Crystal record: VWCu2 (Cmmm)

VWCu2 was built from VWIr2 (Cmmm) by replacing Ir by Cu.

How was it computed?
Our DFT code relaxed the cell in r2SCAN, with our DFT code's soft PAW datasets, plane waves to 500 eV, Gaussian smearing of 0.1 eV. A copy was also relaxed with the hybrid HSE06 (our DFT code).

Computing times, on virtual CPUs of a shared AMD EPYC server
Method | k-points | One run
r2SCAN (our DFT code) | 8×8×13 | 36 s on 1 CPU
TPSS (VASP) | 8×8×13 | not given
rMS-RPBEl (VASP) | 8×8×13 | not given
HSE06 (our DFT code) | 7×7×11 | 32 s on 4 CPUs
HISS+SOC (our DFT code) | 7×7×11 | 2.4 min on 12 CPUs
One run is the wall time to compute the 4-atom cell from scratch, at fixed geometry with those k-points, plus any analysis of its bands, orbitals and charges, which differs between methods.

The plasma energy is the unscreened one, from the bands' slopes on the Fermi surface, which was sampled on a fine grid of its own, and not on the k-mesh. It is not the plasmon's energy, which is shifted by transitions between bands. Among metals that have been measured, Drude fits to optical data mostly come within 10% of such values for simple and noble metals. They are up to about 40% lower for transition metals and their compounds, and lower still for strongly correlated ones. The mean over directions is a root mean square. Spin-orbit coupling can matter with W: in tests on metals with 5d elements, it lowered the plasma energy by 5% typically and 17% at most. The resistivity is only the part that phonons cause in a perfect, ordered crystal, by the Boltzmann equation with harmonic phonons and no thermal expansion. In tests, half of 74 compounds measured 1.1 to 2 times r2SCAN's value, or 1.2 to 2.1 times PBEsol's, in part from their defects. A quarter measured more, carbides often several times as much, and a few about a third less than was computed. Spin-orbit coupling is left out, and can matter with W: in tests with Ta, W, Re, Ir and Pt, leaving it out put the resistivity 4 to 36% low. With a mean free path under about 3 nm a real metal's resistivity begins to saturate. That is left out, and may be why PBEsol puts titanium's and vanadium's about 25% high. Vanadium's is 60% high in r2SCAN, which makes its coupling too strong. The mean over directions is the inverse of the mean conductivity, and is near a polycrystal's value. HSE06 tends to make a metal's bands too wide and its moments too large, so a GGA is often nearer to measurement.

Where are the atoms?
The crystal is orthorhombic (Cmmm). Its primitive cell in extended XYZ format, in Å:
4
Lattice="2.5748 -3.8715 0 2.5748 3.8715 0 0 0 2.6228" pbc="T T T"
V 0 0 0
W 2.575 0 0
Cu 1.287 1.936 1.311
Cu 1.287 -1.936 1.311

What does the calculation predict?
Formation energy (eV/atom): r2SCAN gives 0.258, HSE06 gives 0.352
Volume per atom (Å³): r2SCAN gives 13.07, HSE06 gives 13.19
Resistivity from phonons at 300 K (mean over directions), in μΩ cm: r2SCAN gives 26.2
Drude plasma energy (mean over directions), in eV: r2SCAN gives 5.97

It has no band gap in r2SCAN, and the states at the Fermi level are mainly V d and W d. It has none in HSE06 or HISS+SOC either.

What is known of its stability?
At 0 K, r2SCAN finds no imaginary vibration in a supercell of 180 atoms, though the machine-learned potential SevenNet-0 finds it unstable, with imaginary vibration in a supercell of 64 atoms (down to 47i cm⁻¹). In r2SCAN it is unstable against its elements.